Relaxed structures: BaRhIrSn2

Biaxial strain was applied to BaRhIrSn2 in the (100) plane. Positive strain is tensile. The atoms and the rest of the lattice relaxed, so that the only stress is the imposed one.

BaRhIrSn2 (I-4m2), relaxed in PBEsol:
{"group": "I-4m2", "cell": {"a": 4.446, "c": 11.813}, "sites": [["Ba", "2a", 0, 0, 0], ["Ir", "2c", 0, 0.5, 0.25], ["Rh", "2d", 0, 0.5, 0.75], ["Sn", "4e", 0, 0, 0.3651]]}

BaRhIrSn2 (I-4m2), relaxed in HSE06:
{"group": "I-4m2", "cell": {"a": 4.47, "c": 11.967}, "sites": [["Ba", "2a", 0, 0, 0], ["Ir", "2c", 0, 0.5, 0.25], ["Rh", "2d", 0, 0.5, 0.75], ["Sn", "4e", 0, 0, 0.3617]]}

BaRhIrSn2 (I-4m2), -1.2% biaxial strain in the (100) plane, relaxed in r2SCAN:
{"group": "Imm2", "cell": {"a": 4.432, "b": 4.527, "c": 11.884}, "sites": [["Ba", "2a", 0, 0, 0.0001], ["Ir", "2b", 0, 0.5, 0.748], ["Rh", "2b", 0, 0.5, 0.252], ["Sn", "2a", 0, 0, 0.3629], ["Sn", "2a", 0, 0, 0.6371]]}

BaRhIrSn2 (I-4m2), -1.2% biaxial strain in the (100) plane, relaxed in PBEsol:
{"group": "Imm2", "cell": {"a": 4.392, "b": 4.492, "c": 11.672}, "sites": [["Ba", "2a", 0, 0, 0.0001], ["Ir", "2b", 0, 0.5, 0.7477], ["Rh", "2b", 0, 0.5, 0.2522], ["Sn", "2a", 0, 0, 0.3661], ["Sn", "2a", 0, 0, 0.6339]]}

BaRhIrSn2 (I-4m2), -1.2% biaxial strain in the (100) plane, relaxed in HSE06:
{"group": "Imm2", "cell": {"a": 4.416, "b": 4.507, "c": 11.824}, "sites": [["Ba", "2a", 0, 0, 0], ["Ir", "2b", 0, 0.5, 0.7481], ["Rh", "2b", 0, 0.5, 0.2518], ["Sn", "2a", 0, 0, 0.363], ["Sn", "2a", 0, 0, 0.637]]}

BaRhIrSn2 (I-4m2), +1.2% biaxial strain in the (100) plane, relaxed in r2SCAN:
{"group": "Imm2", "cell": {"a": 4.445, "b": 4.539, "c": 12.173}, "sites": [["Ba", "2a", 0, 0, 0.0001], ["Ir", "2b", 0, 0.5, 0.748], ["Rh", "2b", 0, 0.5, 0.2519], ["Sn", "2a", 0, 0, 0.3605], ["Sn", "2a", 0, 0, 0.6395]]}

BaRhIrSn2 (I-4m2), +1.2% biaxial strain in the (100) plane, relaxed in PBEsol:
{"group": "Imm2", "cell": {"a": 4.399, "b": 4.499, "c": 11.955}, "sites": [["Ba", "2a", 0, 0, 0.0001], ["Ir", "2b", 0, 0.5, 0.7478], ["Rh", "2b", 0, 0.5, 0.2521], ["Sn", "2a", 0, 0, 0.3641], ["Sn", "2a", 0, 0, 0.636]]}

BaRhIrSn2 (I-4m2), +1.2% biaxial strain in the (100) plane, relaxed in HSE06:
{"group": "Imm2", "cell": {"a": 4.434, "b": 4.523, "c": 12.111}, "sites": [["Ba", "2a", 0, 0, 0.0001], ["Ir", "2b", 0, 0.5, 0.7481], ["Rh", "2b", 0, 0.5, 0.2518], ["Sn", "2a", 0, 0, 0.3603], ["Sn", "2a", 0, 0, 0.6397]]}

BaRhIrSn2 (I-4m2), +2.4% biaxial strain in the (100) plane, relaxed in r2SCAN:
{"group": "Imm2", "cell": {"a": 4.404, "b": 4.593, "c": 12.317}, "sites": [["Ba", "2a", 0, 0, 0.0003], ["Ir", "2b", 0, 0.5, 0.7459], ["Rh", "2b", 0, 0.5, 0.2538], ["Sn", "2a", 0, 0, 0.3592], ["Sn", "2a", 0, 0, 0.6408]]}

BaRhIrSn2 (I-4m2), +2.4% biaxial strain in the (100) plane, relaxed in PBEsol:
{"group": "Imm2", "cell": {"a": 4.355, "b": 4.552, "c": 12.097}, "sites": [["Ba", "2a", 0, 0, 0.0003], ["Ir", "2b", 0, 0.5, 0.7456], ["Rh", "2b", 0, 0.5, 0.2541], ["Sn", "2a", 0, 0, 0.363], ["Sn", "2a", 0, 0, 0.637]]}

BaRhIrSn2 (I-4m2), +2.4% biaxial strain in the (100) plane, relaxed in HSE06:
{"group": "Imm2", "cell": {"a": 4.395, "b": 4.577, "c": 12.255}, "sites": [["Ba", "2a", 0, 0, 0.0002], ["Ir", "2b", 0, 0.5, 0.7463], ["Rh", "2b", 0, 0.5, 0.2535], ["Sn", "2a", 0, 0, 0.3591], ["Sn", "2a", 0, 0, 0.641]]}

BaRhIrSn2 (I-4m2), +2.4% biaxial strain in the (100) plane, other dimensions held, relaxed in r2SCAN:
{"group": "Imm2", "cell": {"a": 4.486, "b": 4.593, "c": 12.317}, "sites": [["Ba", "2a", 0, 0, 0.0002], ["Ir", "2b", 0, 0.5, 0.7477], ["Rh", "2b", 0, 0.5, 0.2522], ["Sn", "2a", 0, 0, 0.3578], ["Sn", "2a", 0, 0, 0.6422]]}

BaRhIrSn2 (I-4m2), +2.4% biaxial strain in the (100) plane, other dimensions held, relaxed in PBEsol:
{"group": "Imm2", "cell": {"a": 4.446, "b": 4.552, "c": 12.097}, "sites": [["Ba", "2a", 0, 0, 0.0002], ["Ir", "2b", 0, 0.5, 0.7476], ["Rh", "2b", 0, 0.5, 0.2522], ["Sn", "2a", 0, 0, 0.3614], ["Sn", "2a", 0, 0, 0.6386]]}

BaRhIrSn2 (I-4m2), +2.4% biaxial strain in the (100) plane, other dimensions held, relaxed in HSE06:
{"group": "Imm2", "cell": {"a": 4.469, "b": 4.577, "c": 12.255}, "sites": [["Ba", "2a", 0, 0, 0.0001], ["Ir", "2b", 0, 0.5, 0.7478], ["Rh", "2b", 0, 0.5, 0.2521], ["Sn", "2a", 0, 0, 0.3576], ["Sn", "2a", 0, 0, 0.6424]]}
